Relaxed structures: Ba2ZrSnO6

Biaxial strain was applied to Ba2ZrSnO6 in the (110) plane. Positive strain is tensile. Indices refer to the conventional cell of the ordered crystal (P4/mmm). On the cubic axes of the simpler crystal in which Zr and Sn aren't told apart, (110) is of the type {100}. The atoms and the rest of the lattice relaxed, so that the only stress is the imposed one.

Ba2ZrSnO6 (P4/mmm), relaxed in PBEsol (VASP):
{"group": "P4/mmm", "cell": {"a": 5.857, "c": 4.172}, "sites": [["Ba", "2e", 0, 0.5, 0.5], ["O", "1b", 0, 0, 0.5], ["O", "1d", 0.5, 0.5, 0.5], ["O", "4j", 0.251, 0.251, 0], ["Sn", "1c", 0.5, 0.5, 0], ["Zr", "1a", 0, 0, 0]]}

Ba2ZrSnO6 (P4/mmm), -2.4% biaxial strain in the (110) plane, relaxed in PBEsol (VASP):
{"group": "Cmmm", "cell": {"a": 8.084, "b": 8.408, "c": 4.072}, "sites": [["Ba", "4f", 0.25, 0.25, 0.5], ["O", "2c", 0, 0.5, 0.5], ["O", "2d", 0, 0, 0.5], ["O", "4g", 0.2484, 0.5, 0], ["O", "4i", 0, 0.2505, 0], ["Sn", "2b", 0, 0.5, 0], ["Zr", "2a", 0, 0, 0]]}

Ba2ZrSnO6 (P4/mmm), -1.2% biaxial strain in the (110) plane, relaxed in PBEsol (VASP):
{"group": "Cmmm", "cell": {"a": 8.184, "b": 8.343, "c": 4.122}, "sites": [["Ba", "4f", 0.25, 0.25, 0.5], ["O", "2c", 0, 0.5, 0.5], ["O", "2d", 0, 0, 0.5], ["O", "4g", 0.2487, 0.5, 0], ["O", "4i", 0, 0.2508, 0], ["Sn", "2b", 0, 0.5, 0], ["Zr", "2a", 0, 0, 0]]}

Ba2ZrSnO6 (P4/mmm), +1.2% biaxial strain in the (110) plane, relaxed in PBEsol (VASP):
{"group": "Cmmm", "cell": {"a": 8.228, "b": 8.383, "c": 4.223}, "sites": [["Ba", "4f", 0.25, 0.25, 0.5], ["O", "2c", 0, 0.5, 0.5], ["O", "2d", 0, 0, 0.5], ["O", "4g", 0.2488, 0.5, 0], ["O", "4i", 0, 0.2506, 0], ["Sn", "2b", 0, 0.5, 0], ["Zr", "2a", 0, 0, 0]]}

Ba2ZrSnO6 (P4/mmm), +2.4% biaxial strain in the (110) plane, relaxed in PBEsol (VASP):
{"group": "Cmmm", "cell": {"a": 8.177, "b": 8.482, "c": 4.273}, "sites": [["Ba", "4f", 0.25, 0.25, 0.5], ["O", "2c", 0, 0.5, 0.5], ["O", "2d", 0, 0, 0.5], ["O", "4g", 0.2486, 0.5, 0], ["O", "4i", 0, 0.2502, 0], ["Sn", "2b", 0, 0.5, 0], ["Zr", "2a", 0, 0, 0]]}

Ba2ZrSnO6 (P4/mmm), +2.4% biaxial strain in the (110) plane, other dimensions held, relaxed in PBEsol (VASP):
{"group": "Cmmm", "cell": {"a": 8.283, "b": 8.482, "c": 4.273}, "sites": [["Ba", "4f", 0.25, 0.25, 0.5], ["O", "2c", 0, 0.5, 0.5], ["O", "2d", 0, 0, 0.5], ["O", "4g", 0.2489, 0.5, 0], ["O", "4i", 0, 0.2503, 0], ["Sn", "2b", 0, 0.5, 0], ["Zr", "2a", 0, 0, 0]]}
